Relaxed structures: In2GaSe3

Sheets with different numbers of (001) layers were taken from layered In2GaSe3, stacked as in the bulk. Indices refer to the conventional cell of the ordered crystal (P1). On the hexagonal axes of the simpler crystal in which Ga and In aren't told apart, (001) is of the type {0001}. Each sheet stands free in vacuum, and its atoms and in-plane lattice relaxed.

In2GaSe3 (P1), relaxed in PBE+D3(BJ) (our DFT code):
12
Lattice="0.0014 -6.8368 -0.0009 -5.9192 -3.4172 -0.0046 1.9679 -1.1409 -8.1896" pbc="T T T"
In -3.947 -4.553 -8.023
In -1.972 -7.98 -5.602
Ga -3.95 -4.553 -5.385
In -0.012 -4.561 -5.434
Se 0.058 -6.922 -4.223
Se -3.91 -6.742 -4.243
Se -2.083 -3.429 -4.217
Se -3.99 -9.013 -1.221
Se -2.029 -5.787 -1.212
Se 0.111 -2.289 -1.201
Ga -3.941 -6.839 -0.049
In -1.978 -3.419 -0.014

In2GaSe3 (P1), relaxed in LDA (SIESTA):
12
Lattice="0.0017 -6.7848 -0.0011 -5.874 -3.391 -0.0053 1.952 -1.1326 -8.0396" pbc="T T T"
In -3.917 -4.518 -7.887
In -1.956 -7.919 -5.49
Ga -3.921 -4.518 -5.29
In -0.013 -4.528 -5.332
Se 0.055 -6.868 -4.117
Se -3.882 -6.694 -4.14
Se -2.065 -3.403 -4.114
Se -3.958 -8.945 -1.226
Se -2.011 -5.741 -1.219
Se 0.109 -2.272 -1.205
Ga -3.909 -6.787 -0.046
In -1.963 -3.393 -0.018

A sheet of In2GaSe3 (P1), 1 layer, relaxed in r2SCAN+D3(BJ) (our DFT code):
12
Lattice="6.801 -0.0002 0 -3.4003 5.8899 0 0 0 18.1925" pbc="T T F"
Se 3.32 2.032 6.528
Se 0.108 3.974 6.528
Se 3.396 5.785 6.528
In -1.126 1.967 7.717
Ga 2.275 3.93 7.673
In 2.275 0.004 7.891
In 2.275 3.93 10.303
Ga 2.275 0.004 10.522
In -1.126 1.967 10.477
Se 3.32 1.902 11.666
Se -0.004 4.039 11.666
Se -3.292 5.85 11.666

A sheet of In2GaSe3 (P1), 1 layer, relaxed in PBE+D3(BJ) (our DFT code):
12
Lattice="6.823 -0.0002 0 -3.4114 5.909 0 0 0 18.1925" pbc="T T F"
Se 3.331 2.035 6.499
Se 0.105 3.989 6.499
Se 3.411 5.805 6.499
In -1.129 1.973 7.712
Ga 2.282 3.943 7.666
In 2.282 0.004 7.889
In 2.282 3.943 10.306
Ga 2.282 0.004 10.528
In -1.129 1.973 10.482
Se 3.331 1.912 11.696
Se -0.001 4.05 11.696
Se -3.306 5.867 11.696

A sheet of In2GaSe3 (P1), 1 layer, relaxed in LDA (SIESTA):
12
Lattice="6.7447 -0.0002 0 -3.3722 5.8412 0 0 0 18.1925" pbc="T T F"
Se 3.294 2.01 6.522
Se 0.102 3.943 6.522
Se 3.372 5.74 6.522
In -1.116 1.951 7.736
Ga 2.256 3.898 7.699
In 2.256 0.004 7.904
In 2.256 3.898 10.291
Ga 2.256 0.004 10.496
In -1.116 1.951 10.459
Se 3.294 1.891 11.672
Se 0 4.002 11.672
Se -3.27 5.799 11.672

A sheet of In2GaSe3 (P1), 2 layers, relaxed in r2SCAN+D3(BJ) (our DFT code):
24
Lattice="6.8046 -0.0001 0 -3.4021 5.8939 0 0 0 26.3833" pbc="T T F"
Se 3.325 2.035 6.462
Se 0.109 3.977 6.46
Se 3.397 5.791 6.462
Ga 2.276 3.934 7.604
In -1.124 1.971 7.654
In 2.277 0.005 7.82
In 2.277 3.934 10.233
Ga 2.278 0.005 10.449
In -1.123 1.971 10.414
Se 3.324 1.904 11.593
Se -0.002 4.047 11.596
Se -3.294 5.852 11.592
Se 2.197 0.07 14.803
Se -1.019 2.014 14.783
Se 2.273 3.828 14.79
Ga 1.148 1.974 15.933
In 4.557 0.007 15.976
In -2.253 3.93 16.152
In 1.146 1.974 18.563
In 4.556 0.008 18.735
Ga -2.252 3.931 18.781
Se -1.131 2.079 19.93
Se 2.384 3.892 19.925
Se -1.205 5.835 19.917

A sheet of In2GaSe3 (P1), 2 layers, relaxed in PBE+D3(BJ) (our DFT code):
24
Lattice="6.828 0 0 -3.4137 5.9144 0 0 0 26.3833" pbc="T T F"
Se 3.335 2.038 6.493
Se 0.105 3.992 6.491
Se 3.41 5.812 6.493
In -1.129 1.977 7.707
Ga 2.283 3.946 7.657
In 2.282 0.004 7.876
In 2.283 3.946 10.295
Ga 2.284 0.004 10.513
In -1.128 1.977 10.477
Se 3.335 1.912 11.678
Se 0 4.059 11.681
Se -3.309 5.87 11.678
Se 2.208 0.068 14.72
Se -1.025 2.023 14.697
Se 2.284 3.845 14.703
In 4.576 0.008 15.914
Ga 1.152 1.983 15.867
In -2.261 3.944 16.089
In 1.151 1.983 18.506
In 4.574 0.009 18.683
Ga -2.259 3.946 18.727
Se -1.13 2.087 19.9
Se 2.391 3.904 19.895
Se -1.209 5.86 19.884

A sheet of In2GaSe3 (P1), 2 layers, relaxed in LDA (SIESTA):
24
Lattice="6.7623 -0.0001 0 -3.3809 5.8575 0 0 0 26.3833" pbc="T T F"
Se 3.303 2.018 6.59
Se 0.104 3.956 6.588
Se 3.379 5.756 6.59
In -1.118 1.959 7.797
Ga 2.261 3.909 7.763
In 2.261 0.005 7.963
In 2.261 3.909 10.356
In -1.117 1.959 10.521
Ga 2.262 0.005 10.557
Se 3.307 1.896 11.732
Se -0.001 4.017 11.735
Se -3.281 5.817 11.732
Se -1.019 2 14.644
Se 2.262 3.812 14.648
Se 2.19 0.064 14.666
Ga 1.141 1.964 15.822
In 4.532 0.007 15.87
In -2.24 3.905 16.029
In 1.14 1.963 18.418
In 4.53 0.008 18.593
Ga -2.238 3.907 18.622
Se -1.117 2.066 19.802
Se 2.367 3.864 19.798
Se -1.199 5.804 19.787
